Relaxed structures: Ge

The amount of Sn in Ge was varied, by putting it in place of one Ge atom (site 1 of 2) in cells of 32, 16 and 8 atoms. In each cell the atoms and the lattice relaxed.

Sn substituting for Ge (site 1 of 2) in Ge (R-3), 3.12% Sn, relaxed in PBEsol (GPAW):
{"group": "R3", "cell": {"a": 9.915, "c": 23.525}, "sites": [["Ge", "3a", 0, 0, 0.0702], ["Ge", "3a", 0, 0, 0.1785], ["Ge", "3a", 0, 0, 0.3209], ["Ge", "3a", 0, 0, 0.429], ["Ge", "3a", 0, 0, 0.5705], ["Ge", "3a", 0, 0, 0.6781], ["Ge", "3a", 0, 0, 0.932], ["Ge", "9b", 0.0347, 0.7696, 0.5602], ["Ge", "9b", 0.0384, 0.7717, 0.31], ["Ge", "9b", 0.0392, 0.7573, 0.8092], ["Ge", "9b", 0.0468, 0.7781, 0.0587], ["Ge", "9b", 0.0991, 0.4023, 0.1077], ["Ge", "9b", 0.1039, 0.4011, 0.8577], ["Ge", "9b", 0.1047, 0.4018, 0.3571], ["Ge", "9b", 0.1048, 0.3994, 0.6072], ["Sn", "3a", 0, 0, 0.817]]}

Sn substituting for Ge (site 1 of 2) in Ge (R-3), 6.25% Sn, relaxed in PBEsol (GPAW):
{"group": "R3", "cell": {"a": 9.97, "c": 11.8}, "sites": [["Ge", "3a", 0, 0, 0.1396], ["Ge", "3a", 0, 0, 0.3553], ["Ge", "3a", 0, 0, 0.8626], ["Ge", "9b", 0.0312, 0.7667, 0.8812], ["Ge", "9b", 0.0351, 0.7713, 0.3808], ["Ge", "9b", 0.0915, 0.385, 0.2876], ["Ge", "9b", 0.1106, 0.3996, 0.7871], ["Sn", "3a", 0, 0, 0.6324]]}

Sn substituting for Ge (site 1 of 2) in Ge (R-3), 12.5% Sn, relaxed in PBEsol (GPAW) (doubtful: the cells may differ in a second way, such as a distortion that only some of them made, so their differences needn't come from the stated change):
{"group": "R3", "cell": {"a": 10.111, "c": 5.981}, "sites": [["Ge", "3a", 0, 0, 0.7605], ["Ge", "9b", 0.0412, 0.7622, 0.2707], ["Ge", "9b", 0.0972, 0.4041, 0.4044], ["Sn", "3a", 0, 0, 0.2142]]}
